Relaxed structures: TaNbW2C3

In TaNbW2C3, one C atom in 12 (site 3 of 3) was replaced by B, N or Si. All runs used one cell of 28 atoms, in which the atoms and the lattice relaxed.

TaNbW2C3 (R3m), relaxed in HSE06:
{"group": "R3m", "cell": {"a": 3.072, "c": 29.949}, "sites": [["C", "3a", 0, 0, 0.0865], ["C", "3a", 0, 0, 0.5029], ["C", "3a", 0, 0, 0.9945], ["Nb", "3a", 0, 0, 0.2091], ["Ta", "3a", 0, 0, 0.3728], ["W", "3a", 0, 0, 0.624], ["W", "3a", 0, 0, 0.7952]]}

TaNbW2C3 (R3m), relaxed in HISS:
{"group": "R3m", "cell": {"a": 3.061, "c": 29.851}, "sites": [["C", "3a", 0, 0, 0.0866], ["C", "3a", 0, 0, 0.5027], ["C", "3a", 0, 0, 0.9945], ["Nb", "3a", 0, 0, 0.2091], ["Ta", "3a", 0, 0, 0.3729], ["W", "3a", 0, 0, 0.624], ["W", "3a", 0, 0, 0.7952]]}

B substituting for C (site 3 of 3) in TaNbW2C3 (R3m), 1 in 12, relaxed in r2SCAN:
{"group": "R3m", "cell": {"a": 6.182, "c": 30.107}, "sites": [["B", "3a", 0, 0, 0.9146], ["C", "3a", 0, 0, 0.0055], ["C", "3a", 0, 0, 0.4972], ["C", "9b", 0.0009, 0.5004, 0.4971], ["C", "9b", 0.0014, 0.5007, 0.9135], ["C", "9b", 0.1684, 0.3369, 0.3393], ["Nb", "3a", 0, 0, 0.7905], ["Nb", "9b", 0.0003, 0.5002, 0.7901], ["Ta", "3a", 0, 0, 0.6273], ["Ta", "9b", 0.169, 0.338, 0.9605], ["W", "3a", 0, 0, 0.2036], ["W", "3a", 0, 0, 0.3754], ["W", "9b", 0.1671, 0.3341, 0.7092], ["W", "9b", 0.1675, 0.3349, 0.5389]]}

B substituting for C (site 3 of 3) in TaNbW2C3 (R3m), 1 in 12, relaxed in PBEsol:
{"group": "R3m", "cell": {"a": 6.152, "c": 29.944}, "sites": [["B", "3a", 0, 0, 0.9145], ["C", "3a", 0, 0, 0.0051], ["C", "3a", 0, 0, 0.4968], ["C", "9b", 0.0009, 0.5005, 0.497], ["C", "9b", 0.0012, 0.5006, 0.9137], ["C", "9b", 0.1682, 0.3364, 0.3391], ["Nb", "3a", 0, 0, 0.7906], ["Nb", "9b", 0.0008, 0.5004, 0.7903], ["Ta", "3a", 0, 0, 0.6272], ["Ta", "9b", 0.1691, 0.3383, 0.9607], ["W", "3a", 0, 0, 0.2041], ["W", "3a", 0, 0, 0.3757], ["W", "9b", 0.0005, 0.5003, 0.2053], ["W", "9b", 0.1672, 0.3343, 0.7093]]}

B substituting for C (site 3 of 3) in TaNbW2C3 (R3m), 1 in 12, relaxed in HSE06:
{"group": "R3m", "cell": {"a": 6.164, "c": 29.935}, "sites": [["B", "3a", 0, 0, 0.9145], ["C", "3a", 0, 0, 0.0054], ["C", "3a", 0, 0, 0.497], ["C", "9b", 0.0012, 0.5006, 0.497], ["C", "9b", 0.0016, 0.5008, 0.9134], ["C", "9b", 0.1684, 0.3368, 0.3393], ["Nb", "3a", 0, 0, 0.7908], ["Nb", "9b", 0.0004, 0.5002, 0.7905], ["Ta", "3a", 0, 0, 0.6274], ["Ta", "9b", 0.1691, 0.3381, 0.9608], ["W", "3a", 0, 0, 0.2035], ["W", "3a", 0, 0, 0.3753], ["W", "9b", 0.167, 0.334, 0.5386], ["W", "9b", 0.167, 0.334, 0.7091]]}

N substituting for C (site 3 of 3) in TaNbW2C3 (R3m), 1 in 12, relaxed in r2SCAN:
{"group": "R3m", "cell": {"a": 6.145, "c": 30.253}, "sites": [["C", "3a", 0, 0, 0.0047], ["C", "3a", 0, 0, 0.4935], ["C", "9b", 0.0008, 0.5004, 0.9146], ["C", "9b", 0.0017, 0.5009, 0.4986], ["C", "9b", 0.0018, 0.5009, 0.0054], ["N", "3a", 0, 0, 0.9121], ["Nb", "3a", 0, 0, 0.7919], ["Nb", "9b", 0.0047, 0.5024, 0.7896], ["Ta", "3a", 0, 0, 0.6268], ["Ta", "9b", 0.0009, 0.5005, 0.6272], ["W", "3a", 0, 0, 0.2052], ["W", "3a", 0, 0, 0.3765], ["W", "9b", 0.0245, 0.5123, 0.2045], ["W", "9b", 0.1672, 0.3343, 0.7099]]}

N substituting for C (site 3 of 3) in TaNbW2C3 (R3m), 1 in 12, relaxed in PBEsol:
{"group": "R3m", "cell": {"a": 6.12, "c": 30.035}, "sites": [["C", "3a", 0, 0, 0.5055], ["C", "3a", 0, 0, 0.9955], ["C", "9b", 0.1668, 0.3336, 0.4189], ["C", "9b", 0.1672, 0.3345, 0.8352], ["C", "9b", 0.1675, 0.335, 0.3281], ["N", "3a", 0, 0, 0.0878], ["Nb", "3a", 0, 0, 0.2084], ["Nb", "9b", 0.1684, 0.3369, 0.5432], ["Ta", "3a", 0, 0, 0.3733], ["Ta", "9b", 0.1669, 0.3338, 0.7062], ["W", "3a", 0, 0, 0.6235], ["W", "3a", 0, 0, 0.7943], ["W", "9b", 0.0008, 0.5004, 0.6235], ["W", "9b", 0.1759, 0.3519, 0.1288]]}

N substituting for C (site 3 of 3) in TaNbW2C3 (R3m), 1 in 12, relaxed in HSE06:
{"group": "R3m", "cell": {"a": 6.129, "c": 30.042}, "sites": [["C", "3a", 0, 0, 0.5063], ["C", "3a", 0, 0, 0.9953], ["C", "9b", 0.1668, 0.3337, 0.419], ["C", "9b", 0.1676, 0.3352, 0.835], ["C", "9b", 0.1677, 0.3354, 0.3279], ["N", "3a", 0, 0, 0.0881], ["Nb", "3a", 0, 0, 0.2079], ["Nb", "9b", 0.1688, 0.3376, 0.5432], ["Ta", "3a", 0, 0, 0.373], ["Ta", "9b", 0.1673, 0.3346, 0.706], ["W", "3a", 0, 0, 0.6236], ["W", "3a", 0, 0, 0.7949], ["W", "9b", 0.0013, 0.5006, 0.6236], ["W", "9b", 0.1779, 0.3558, 0.129]]}

Si substituting for C (site 3 of 3) in TaNbW2C3 (R3m), 1 in 12, relaxed in r2SCAN:
{"group": "R3m", "cell": {"a": 6.259, "c": 30.302}, "sites": [["C", "3a", 0, 0, 0.5127], ["C", "3a", 0, 0, 0.9932], ["C", "9b", 0.0001, 0.5001, 0.0857], ["C", "9b", 0.0065, 0.5032, 0.9925], ["C", "9b", 0.1675, 0.335, 0.8352], ["Nb", "3a", 0, 0, 0.2078], ["Nb", "9b", 0.172, 0.3439, 0.5443], ["Si", "3a", 0, 0, 0.0879], ["Ta", "3a", 0, 0, 0.3715], ["Ta", "9b", 0.0185, 0.5092, 0.3699], ["W", "3a", 0, 0, 0.6242], ["W", "3a", 0, 0, 0.7976], ["W", "9b", 0.0029, 0.5014, 0.6236], ["W", "9b", 0.1866, 0.3732, 0.1306]]}

Si substituting for C (site 3 of 3) in TaNbW2C3 (R3m), 1 in 12, relaxed in PBEsol:
{"group": "R3m", "cell": {"a": 6.226, "c": 30.134}, "sites": [["C", "3a", 0, 0, 0.0061], ["C", "3a", 0, 0, 0.4876], ["C", "9b", 0.0016, 0.5008, 0.4979], ["C", "9b", 0.1669, 0.3339, 0.2476], ["C", "9b", 0.1699, 0.3397, 0.3408], ["Nb", "3a", 0, 0, 0.792], ["Nb", "9b", 0.0117, 0.5058, 0.7893], ["Si", "3a", 0, 0, 0.9125], ["Ta", "3a", 0, 0, 0.628], ["Ta", "9b", 0.1761, 0.3523, 0.9638], ["W", "3a", 0, 0, 0.2037], ["W", "3a", 0, 0, 0.3763], ["W", "9b", 0.0363, 0.5181, 0.2021], ["W", "9b", 0.1682, 0.3365, 0.7098]]}

Si substituting for C (site 3 of 3) in TaNbW2C3 (R3m), 1 in 12, relaxed in HSE06:
{"group": "R3m", "cell": {"a": 6.24, "c": 30.131}, "sites": [["C", "3a", 0, 0, 0.513], ["C", "3a", 0, 0, 0.9932], ["C", "9b", 0.0006, 0.5003, 0.0858], ["C", "9b", 0.0057, 0.5028, 0.9924], ["C", "9b", 0.1677, 0.3355, 0.8353], ["Nb", "3a", 0, 0, 0.2076], ["Nb", "9b", 0.1722, 0.3444, 0.5439], ["Si", "3a", 0, 0, 0.0882], ["Ta", "3a", 0, 0, 0.3713], ["Ta", "9b", 0.018, 0.509, 0.3698], ["W", "3a", 0, 0, 0.6242], ["W", "3a", 0, 0, 0.7976], ["W", "9b", 0.003, 0.5015, 0.6238], ["W", "9b", 0.1866, 0.3732, 0.1308]]}

Si substituting for C (site 3 of 3) in TaNbW2C3 (R3m), 1 in 12, relaxed in HISS:
{"group": "R3m", "cell": {"a": 6.22, "c": 30.046}, "sites": [["C", "3a", 0, 0, 0.0069], ["C", "3a", 0, 0, 0.4872], ["C", "9b", 0.0027, 0.5013, 0.4983], ["C", "9b", 0.1667, 0.3335, 0.2476], ["C", "9b", 0.1693, 0.3386, 0.3409], ["Nb", "3a", 0, 0, 0.7924], ["Nb", "9b", 0.0094, 0.5047, 0.7894], ["Si", "3a", 0, 0, 0.9114], ["Ta", "3a", 0, 0, 0.629], ["Ta", "9b", 0.1755, 0.351, 0.9632], ["W", "3a", 0, 0, 0.2017], ["W", "3a", 0, 0, 0.3757], ["W", "9b", 0.0424, 0.5212, 0.2031], ["W", "9b", 0.1681, 0.3363, 0.7094]]}
